BaCaMg4Sb4 (Cmmm)

BaCaMg4Sb4 was derived from BaMg2Bi2 (I4/mmm) by replacing 50% of the Ba by Ca in an ordered pattern, then replacing Bi by Sb.

Method
The geometry is from HSE06 (VASP, 520 eV cutoff) under symmetry constraints. Values from the machine-learned potential PET-OMAD-S, PBEsol (VASP) and BEEF-vdW (VASP) follow a separate relaxation.

Computing times, on virtual CPUs of a shared Intel Xeon server
Method | k-points | One run
HSE06 (VASP) | 3×3×3 | 5 min on 16 CPUs
PBEsol (VASP) | 5×6×6 | 5.1 min on 1 CPU
r2SCAN (VASP) | 5×6×6 | 5.3 min on 2 CPUs
BEEF-vdW (VASP) | 5×6×6 | 4 min on 2 CPUs
LAK (VASP) | 5×6×6 | 19 min on 1 CPU
PET-OMAD-S | n/a | under 1 s on 1 CPU
One run is the wall time to compute the 10-atom cell from scratch, at fixed geometry with those k-points, plus any analysis of its bands, orbitals and charges, which differs between methods. Semilocal runs correct the energies, forces and stresses of HSE06 (VASP) for a coarse k-mesh, and a single run's time leaves them out.

A machine-learned potential finds that this structure, once disturbed, distorts and gains at least 50 meV per atom. Spin-orbit coupling is left out of the properties listed below, though the crystal holds Sb. BEEF-vdW is a GGA with nonlocal correlation for dispersion forces, fitted with surface chemistry in mind. BEEF-vdW typically makes a semiconductor's gap 0.9 eV too narrow. The HSE06 k-mesh is coarse, which can put its gap about 0.05 eV off.

Structure
data_BaCaMg4Sb4
_symmetry_space_group_name_H-M 'Cmmm'
_symmetry_Int_Tables_number 65
_cell_length_a 6.348
_cell_length_b 14.621
_cell_length_c 6.333
_cell_angle_alpha 90
_cell_angle_beta 90
_cell_angle_gamma 90
loop_
_atom_site_label
_atom_site_fract_x
_atom_site_fract_y
_atom_site_fract_z
Mg1 0.25 0.25 0.2514
Ca1 0 0 0
Ba1 0 0.5 0.5
Sb1 0 0.3719 0
Sb2 0 0.1269 0.5

Properties
Property | Method and value
Band gap (eV) | HSE06 gives 0.65, PBEsol gives 0.09, BEEF-vdW gives 0.40
Formation energy (eV/atom) | HSE06 gives −0.762, PET-OMAD-S gives −0.664, PBEsol gives −0.648
Volume per atom (Å³) | HSE06 gives 29.39, PET-OMAD-S gives 28.47, PBEsol gives 28.61, BEEF-vdW gives 30.26

In HSE06 the gap is indirect; the valence edge is mainly Sb p.

Stability
At 0 K, PET-OMAD-S finds it unstable against strain.